Relaxed structures: AuCu3

In AuCu3, one Cu atom in 24 was replaced by Ni, Zn or Ag. All runs used one cell of 32 atoms, in which the atoms and the lattice relaxed.

AuCu3 (Pm-3m), relaxed in BEEF-vdW (VASP):
{"group": "Pm-3m", "cell": {"a": 3.821}, "sites": [["Au", "1a", 0, 0, 0], ["Cu", "3c", 0, 0.5, 0.5]]}

AuCu3 (Pm-3m), relaxed in r2SCAN+rVV10 (our DFT code):
{"group": "Pm-3m", "cell": {"a": 3.719}, "sites": [["Au", "1a", 0, 0, 0], ["Cu", "3c", 0, 0.5, 0.5]]}

Ni substituting for Cu in AuCu3 (Pm-3m), 1 in 24, relaxed in r2SCAN (our DFT code):
{"group": "P4/mmm", "cell": {"a": 7.455, "c": 7.479}, "sites": [["Au", "4j", 0.2496, 0.2496, 0], ["Au", "4k", 0.25, 0.25, 0.5], ["Cu", "1b", 0, 0, 0.5], ["Cu", "1c", 0.5, 0.5, 0], ["Cu", "1d", 0.5, 0.5, 0.5], ["Cu", "2e", 0, 0.5, 0.5], ["Cu", "2f", 0, 0.5, 0], ["Cu", "8s", 0, 0.2477, 0.2487], ["Cu", "8t", 0.2495, 0.5, 0.2496], ["Ni", "1a", 0, 0, 0]]}

Ni substituting for Cu in AuCu3 (Pm-3m), 1 in 24, relaxed in PBEsol (our DFT code):
{"group": "P4/mmm", "cell": {"a": 7.416, "c": 7.433}, "sites": [["Au", "4j", 0.2497, 0.2497, 0], ["Au", "4k", 0.25, 0.25, 0.5], ["Cu", "1b", 0, 0, 0.5], ["Cu", "1c", 0.5, 0.5, 0], ["Cu", "1d", 0.5, 0.5, 0.5], ["Cu", "2e", 0, 0.5, 0.5], ["Cu", "2f", 0, 0.5, 0], ["Cu", "8s", 0, 0.2479, 0.2488], ["Cu", "8t", 0.2496, 0.5, 0.2497], ["Ni", "1a", 0, 0, 0]]}

Ni substituting for Cu in AuCu3 (Pm-3m), 1 in 24, relaxed in BEEF-vdW (VASP):
{"group": "P4/mmm", "cell": {"a": 7.617, "c": 7.654}, "sites": [["Au", "4j", 0.2494, 0.2494, 0], ["Au", "4k", 0.25, 0.25, 0.5], ["Cu", "1b", 0, 0, 0.5], ["Cu", "1c", 0.5, 0.5, 0], ["Cu", "1d", 0.5, 0.5, 0.5], ["Cu", "2e", 0, 0.5, 0.5], ["Cu", "2f", 0, 0.5, 0], ["Cu", "8s", 0, 0.2475, 0.2485], ["Cu", "8t", 0.2496, 0.5, 0.2496], ["Ni", "1a", 0, 0, 0]]}

Ni substituting for Cu in AuCu3 (Pm-3m), 1 in 24, relaxed in r2SCAN+rVV10 (our DFT code):
{"group": "P4/mmm", "cell": {"a": 7.422, "c": 7.443}, "sites": [["Au", "4j", 0.2496, 0.2496, 0], ["Au", "4k", 0.25, 0.25, 0.5], ["Cu", "1b", 0, 0, 0.5], ["Cu", "1c", 0.5, 0.5, 0], ["Cu", "1d", 0.5, 0.5, 0.5], ["Cu", "2e", 0, 0.5, 0.5], ["Cu", "2f", 0, 0.5, 0], ["Cu", "8s", 0, 0.2478, 0.2488], ["Cu", "8t", 0.2495, 0.5, 0.2497], ["Ni", "1a", 0, 0, 0]]}

Ni substituting for Cu in AuCu3 (Pm-3m), 1 in 24, relaxed in HSE06 (our DFT code):
{"group": "P4/mmm", "cell": {"a": 7.519, "c": 7.564}, "sites": [["Au", "4j", 0.2491, 0.2491, 0], ["Au", "4k", 0.25, 0.25, 0.5], ["Cu", "1b", 0, 0, 0.5], ["Cu", "1c", 0.5, 0.5, 0], ["Cu", "1d", 0.5, 0.5, 0.5], ["Cu", "2e", 0, 0.5, 0.5], ["Cu", "2f", 0, 0.5, 0], ["Cu", "8s", 0, 0.2472, 0.2484], ["Cu", "8t", 0.2494, 0.5, 0.2494], ["Ni", "1a", 0, 0, 0]]}

Zn substituting for Cu in AuCu3 (Pm-3m), 1 in 24, relaxed in r2SCAN (our DFT code):
{"group": "P4/mmm", "cell": {"a": 7.489, "c": 7.476}, "sites": [["Au", "4j", 0.2507, 0.2507, 0], ["Au", "4k", 0.2504, 0.2504, 0.5], ["Cu", "1b", 0, 0, 0.5], ["Cu", "1c", 0.5, 0.5, 0], ["Cu", "1d", 0.5, 0.5, 0.5], ["Cu", "2e", 0, 0.5, 0.5], ["Cu", "2f", 0, 0.5, 0], ["Cu", "8s", 0, 0.2518, 0.2516], ["Cu", "8t", 0.2505, 0.5, 0.2502], ["Zn", "1a", 0, 0, 0]]}

Zn substituting for Cu in AuCu3 (Pm-3m), 1 in 24, relaxed in PBEsol (our DFT code):
{"group": "P4/mmm", "cell": {"a": 7.452, "c": 7.421}, "sites": [["Au", "4j", 0.2507, 0.2507, 0], ["Au", "4k", 0.2504, 0.2504, 0.5], ["Cu", "1b", 0, 0, 0.5], ["Cu", "1c", 0.5, 0.5, 0], ["Cu", "1d", 0.5, 0.5, 0.5], ["Cu", "2e", 0, 0.5, 0.5], ["Cu", "2f", 0, 0.5, 0], ["Cu", "8s", 0, 0.2518, 0.2515], ["Cu", "8t", 0.2505, 0.5, 0.2502], ["Zn", "1a", 0, 0, 0]]}

Zn substituting for Cu in AuCu3 (Pm-3m), 1 in 24, relaxed in BEEF-vdW (VASP):
{"group": "P4/mmm", "cell": {"a": 7.661, "c": 7.646}, "sites": [["Au", "4j", 0.2506, 0.2506, 0], ["Au", "4k", 0.2504, 0.2504, 0.5], ["Cu", "1b", 0, 0, 0.5], ["Cu", "1c", 0.5, 0.5, 0], ["Cu", "1d", 0.5, 0.5, 0.5], ["Cu", "2e", 0, 0.5, 0.5], ["Cu", "2f", 0, 0.5, 0], ["Cu", "8s", 0, 0.2519, 0.2517], ["Cu", "8t", 0.2506, 0.5, 0.2502], ["Zn", "1a", 0, 0, 0]]}

Zn substituting for Cu in AuCu3 (Pm-3m), 1 in 24, relaxed in r2SCAN+rVV10 (our DFT code):
{"group": "P4/mmm", "cell": {"a": 7.454, "c": 7.439}, "sites": [["Au", "4j", 0.2507, 0.2507, 0], ["Au", "4k", 0.2504, 0.2504, 0.5], ["Cu", "1b", 0, 0, 0.5], ["Cu", "1c", 0.5, 0.5, 0], ["Cu", "1d", 0.5, 0.5, 0.5], ["Cu", "2e", 0, 0.5, 0.5], ["Cu", "2f", 0, 0.5, 0], ["Cu", "8s", 0, 0.2517, 0.2515], ["Cu", "8t", 0.2505, 0.5, 0.2502], ["Zn", "1a", 0, 0, 0]]}

Zn substituting for Cu in AuCu3 (Pm-3m), 1 in 24, relaxed in HSE06 (our DFT code):
{"group": "P4/mmm", "cell": {"a": 7.563, "c": 7.557}, "sites": [["Au", "4j", 0.2505, 0.2505, 0], ["Au", "4k", 0.2506, 0.2506, 0.5], ["Cu", "1b", 0, 0, 0.5], ["Cu", "1c", 0.5, 0.5, 0], ["Cu", "1d", 0.5, 0.5, 0.5], ["Cu", "2e", 0, 0.5, 0.5], ["Cu", "2f", 0, 0.5, 0], ["Cu", "8s", 0, 0.2514, 0.2519], ["Cu", "8t", 0.2502, 0.5, 0.2501], ["Zn", "1a", 0, 0, 0]]}

Ag substituting for Cu in AuCu3 (Pm-3m), 1 in 24, relaxed in r2SCAN (our DFT code):
{"group": "P4/mmm", "cell": {"a": 7.538, "c": 7.454}, "sites": [["Ag", "1a", 0, 0, 0], ["Au", "4j", 0.2562, 0.2562, 0], ["Au", "4k", 0.249, 0.249, 0.5], ["Cu", "1b", 0, 0, 0.5], ["Cu", "1c", 0.5, 0.5, 0], ["Cu", "1d", 0.5, 0.5, 0.5], ["Cu", "2e", 0, 0.5, 0.5], ["Cu", "2f", 0, 0.5, 0], ["Cu", "8s", 0, 0.2581, 0.2517], ["Cu", "8t", 0.2511, 0.5, 0.2529]]}

Ag substituting for Cu in AuCu3 (Pm-3m), 1 in 24, relaxed in PBEsol (our DFT code):
{"group": "P4/mmm", "cell": {"a": 7.496, "c": 7.4}, "sites": [["Ag", "1a", 0, 0, 0], ["Au", "4j", 0.2559, 0.2559, 0], ["Au", "4k", 0.2492, 0.2492, 0.5], ["Cu", "1b", 0, 0, 0.5], ["Cu", "1c", 0.5, 0.5, 0], ["Cu", "1d", 0.5, 0.5, 0.5], ["Cu", "2e", 0, 0.5, 0.5], ["Cu", "2f", 0, 0.5, 0], ["Cu", "8s", 0, 0.2571, 0.2516], ["Cu", "8t", 0.2509, 0.5, 0.2527]]}

Ag substituting for Cu in AuCu3 (Pm-3m), 1 in 24, relaxed in BEEF-vdW (VASP):
{"group": "P4/mmm", "cell": {"a": 7.703, "c": 7.632}, "sites": [["Ag", "1a", 0, 0, 0], ["Au", "4j", 0.2561, 0.2561, 0], ["Au", "4k", 0.2492, 0.2492, 0.5], ["Cu", "1b", 0, 0, 0.5], ["Cu", "1c", 0.5, 0.5, 0], ["Cu", "1d", 0.5, 0.5, 0.5], ["Cu", "2e", 0, 0.5, 0.5], ["Cu", "2f", 0, 0.5, 0], ["Cu", "8s", 0, 0.2576, 0.2518], ["Cu", "8t", 0.2511, 0.5, 0.2528]]}

Ag substituting for Cu in AuCu3 (Pm-3m), 1 in 24, relaxed in r2SCAN+rVV10 (our DFT code):
{"group": "P4/mmm", "cell": {"a": 7.503, "c": 7.415}, "sites": [["Ag", "1a", 0, 0, 0], ["Au", "4j", 0.2561, 0.2561, 0], ["Au", "4k", 0.249, 0.249, 0.5], ["Cu", "1b", 0, 0, 0.5], ["Cu", "1c", 0.5, 0.5, 0], ["Cu", "1d", 0.5, 0.5, 0.5], ["Cu", "2e", 0, 0.5, 0.5], ["Cu", "2f", 0, 0.5, 0], ["Cu", "8s", 0, 0.2578, 0.2516], ["Cu", "8t", 0.251, 0.5, 0.2529]]}

Ag substituting for Cu in AuCu3 (Pm-3m), 1 in 24, relaxed in HSE06 (our DFT code):
{"group": "P4/mmm", "cell": {"a": 7.604, "c": 7.544}, "sites": [["Ag", "1a", 0, 0, 0], ["Au", "4j", 0.2561, 0.2561, 0], ["Au", "4k", 0.2494, 0.2494, 0.5], ["Cu", "1b", 0, 0, 0.5], ["Cu", "1c", 0.5, 0.5, 0], ["Cu", "1d", 0.5, 0.5, 0.5], ["Cu", "2e", 0, 0.5, 0.5], ["Cu", "2f", 0, 0.5, 0], ["Cu", "8s", 0, 0.2565, 0.2517], ["Cu", "8t", 0.2508, 0.5, 0.2526]]}
